Relaxed structures: In3GaN4

In In3GaN4, a fraction x of the N atoms was replaced by Sb. Every composition used one cell of 8 atoms with 4 of these sites, and the atoms and the lattice relaxed.

In3GaSb2N2 (Pm), relaxed in PBEsol:
{"group": "Pm", "cell": {"a": 6.394, "b": 3.952, "c": 7.029, "beta": 91.82}, "sites": [["Ga", "1a", 0.4507, 0, 0.3855], ["In", "1a", 0.9454, 0, 0.6031], ["In", "1b", 0.0546, 0.5, 0.2288], ["In", "1b", 0.5485, 0.5, 0.7743], ["N", "1a", 0.1447, 0, 0.358], ["N", "1a", 0.6075, 0, 0.6288], ["Sb", "1b", 0.1169, 0.5, 0.8354], ["Sb", "1b", 0.6117, 0.5, 0.186]]}
